Rb2Na3CrO4 (Ibam)

The starting structure is that of Rb2Li3GaO4 (Ibam), with Ga replaced by Cr, and Li replaced by Na.

Method
VASP relaxed the atoms and the lattice in PBE+U, with PBE PAW potentials (O, Na_pv, Cr_pv, Rb_sv), a 520 eV cutoff, Gaussian smearing of 0.05 eV, U = 3.7 eV on Cr d and 4×4×4 k-points along the computed cell's own vectors. r2SCAN was run once at that geometry, with no U, from the same starting spins. Its potential for Cr has the 3p shell in the core. The spins are collinear and spin–orbit coupling is left out, so no moment has an orbital part. An atom's moment is the part within a sphere round it, so the atoms' moments needn't add up to the cell's. In a test, such moments on V to Ni lay typically 0.2 to 0.4 μB from measured ordered moments. In a test, a search of spin orders like the one below ended with antiparallel spins for three in four known antiferromagnets, and with parallel ones for seven in eight ferromagnets.

Computing times, on virtual CPUs of a shared server
Method | k-points | Work | Runs | Total CPU time
PBE+U (VASP) | 4×4×4 | 1 cell of 20 atoms, relaxed | 5 | 2.3 h
r2SCAN (VASP) | 4×4×4 | 1 cell of 20 atoms, fixed geometry | 1 | 82 min
A total includes any relaxation, mostly from another method's geometry, and further runs for band edges, spin states, other properties or references, whose cells and meshes can differ.

A machine-learned potential finds that the relaxed structure, once disturbed, distorts and gains about 49 meV per atom or more. The PBE+U formation energy is against the pure elements, each relaxed by the same method but with no U on Cr. It includes the fitted corrections of Wang et al. (2021) that the Materials Project uses: −0.687 eV for each O and −1.999 eV for each Cr. In a test on known compounds, such values lay typically 0.05 eV per atom from measured enthalpies, and over 0.18 in one case of ten. It doesn't show whether the crystal is stable against other compounds.

Structure
The crystal is orthorhombic (Ibam). Its 20-atom cell in JSON:
{"lattice_angstrom": [[-2.7869, 5.6967, 6.0241], [2.7869, -5.6967, 6.0241], [2.7869, 5.6967, -6.0241]], "species": ["O", "O", "O", "O", "O", "O", "O", "O", "Na", "Na", "Na", "Na", "Na", "Na", "Cr", "Cr", "Rb", "Rb", "Rb", "Rb"], "fractional": [[0.441, 0.6305, 0.4127], [0.559, 0.3695, 0.5873], [0.2178, 0.0283, 0.5873], [0.2822, 0.8695, 0.8105], [0.7822, 0.9717, 0.4127], [0.7178, 0.1305, 0.1895], [0.059, 0.4717, 0.1895], [0.941, 0.5283, 0.8105], [0.4854, 0.25, 0.2354], [0.5146, 0.75, 0.7646], [0.0146, 0.25, 0.7646], [0.9854, 0.75, 0.2354], [0.25, 0.25, 0.0], [0.75, 0.75, 0.0], [0.25, 0.75, 0.5], [0.75, 0.25, 0.5], [0.1224, 0.3115, 0.4339], [0.8776, 0.6885, 0.5661], [0.6224, 0.1885, 0.8109], [0.3776, 0.8115, 0.1891]]}

Spin moments in μB, in the same order of atoms:
PBE+U: −0.01 −0.01 −0.01 −0.01 −0.01 −0.01 −0.01 −0.01 0.00 0.00 0.00 0.00 0.00 0.00 2.85 2.85 0.00 0.00 0.00 0.00
r2SCAN: 0.01 0.01 0.01 0.01 0.01 0.01 0.01 0.01 0.01 0.01 0.01 0.01 0.00 0.00 2.74 2.74 0.00 0.00 0.00 0.00

Results
Net spin moment of the 20-atom cell: PBE+U gives 6.00 μB, r2SCAN gives 6.00 μB
Formation energy: PBE+U gives −1.595 eV/atom
Volume: PBE+U gives 19.13 Å³ per atom

In PBE+U the state given has parallel spins, and a gap at the computed k-points. Its spins started with sizes of 4 μB on Cr. The crystal was first relaxed from a start with parallel spins, and one other pattern of signs was then tried at that geometry. The first state is the one given. The other had antiparallel spins that cancel, and lay within 1 meV per atom of Cr of it, above or below. So small a difference leaves the true order open. The relaxation kept the symmetry of the atoms and their starting spins. Any distortions of under 0.02 Å were then averaged out.